Monoclinic C6H8Br2N2Ni from first principles

C6H8Br2N2Ni was derived from C6H8Cl2N2Pd (P2/c) by replacing Pd by Ni, then replacing Cl by Br.

How was it computed?
We optimised the atoms and lattice with plane-wave r2SCAN+rVV10 in our DFT code, keeping the symmetry. We then ran the hybrid HSE06 (our DFT code) on the result.

Computing times, on virtual CPUs of a shared AMD EPYC server
Method | k-points | One run
r2SCAN+rVV10 (our DFT code) | 3×2×4 | 52 s on 2 CPUs
r2SCAN+rVV10 (VASP) | 3×2×4 | not given
rSCAN (VASP) | 3×2×4 | not given
M06-2X (VASP) | 2×1×2 | not given
HSE06 (our DFT code) | 3×2×3 | 2.5 min on 2 CPUs
HSE06+BSE (VASP) | 4×3×4 | not given
PBEsol+DMFT (w2dynamics) | 6×6×4 | not given
One run is the wall time to compute the 38-atom cell from scratch, at fixed geometry with those k-points, plus any analysis of its bands, orbitals and charges, which differs between methods. Semilocal runs correct the energies, forces and stresses of HSE06 (our DFT code) for a coarse k-mesh, and a single run's time leaves them out. The time of a method with +BSE in its name includes its semilocal bands and screening, but not the run whose gap it borrows. DMFT's k-points and times are for primitive cells, which can have fewer atoms, and one run covers its bands and all the iterations of its loop.

The properties listed below are for a state with no moment on Ni. The formation energy's elemental references include the Br2 molecule and diamond-cubic C. The HSE06 k-mesh is coarse, which can put its gap about 0.05 eV off.

Where are the atoms?
{"space_group": "P2/c (No. 13)", "abc_angstrom": [7.111, 10.437, 6.873], "angles": [90, 118.42, 90], "sites": [["H", "4g", 0.2546, 0.3717, 0.4301], ["H", "4g", 0.1647, 0.6267, 0.1106], ["H", "4g", 0.1166, 0.1239, 0.4649], ["H", "4g", 0.3117, 0.083, 0.1089], ["C", "4g", 0.3938, 0.2364, 0.6706], ["C", "4g", 0.2838, 0.1224, 0.5895], ["C", "4g", 0.3926, 0.0077, 0.6706], ["N", "4g", 0.3005, 0.6382, 0.0957], ["Br", "4g", 0.237, 0.3531, 0.0637], ["Ni", "2f", 0.5, 0.5062, 0.25]]}

What does the calculation predict?
Method | Band gap (eV) | Formation energy (eV/atom) | Volume per atom (Å³) | Harmonic-mean electron mass (m_e)
r2SCAN+rVV10 | 1.12 | −0.247 | 11.81 | 2.033
HSE06 | 3.57 | n/a | n/a | 1.939

In r2SCAN+rVV10 the gap is nearly direct; the valence edge is mainly Ni d. M06-2X typically makes a semiconductor's gap 2.3 eV too wide. The hybrid M06-2X in the program VASP disagrees on the band gap, giving 7.22 eV. Dynamical mean-field theory (PBEsol+DMFT in w2dynamics; U = 8.9 eV and J = 0.93 eV on Ni d; a static U of 3 eV on Br p and 6 eV on N p) describes the paramagnet at 600 K. Such results depend on U and J, and a gap is typically 0.6 eV off. The paramagnet is an insulator, whose states are 21% Ni d just below the gap and 68% just above. It has a gap of about 0.8 eV and unscreened d moments of up to 1.5 μB. Excitons were added by the Bethe-Salpeter equation (HSE06+BSE, in VASP), on r2SCAN bands moved rigidly to the gap of HSE06. In tests, such excitons' binding energies lay 10 to 90% above those of published calculations. The ions are held still. In a polar crystal their screening weakens the real binding, at times severalfold if it is well under 1 eV. In HSE06+BSE, the lowest direct exciton's binding energy is 2.90 eV. The binding energy counts from the smallest direct gap, and that exciton is dark or weak.

What is known of its stability?
At 0 K, rVV10 in our DFT code finds almost no stiffness against one strain.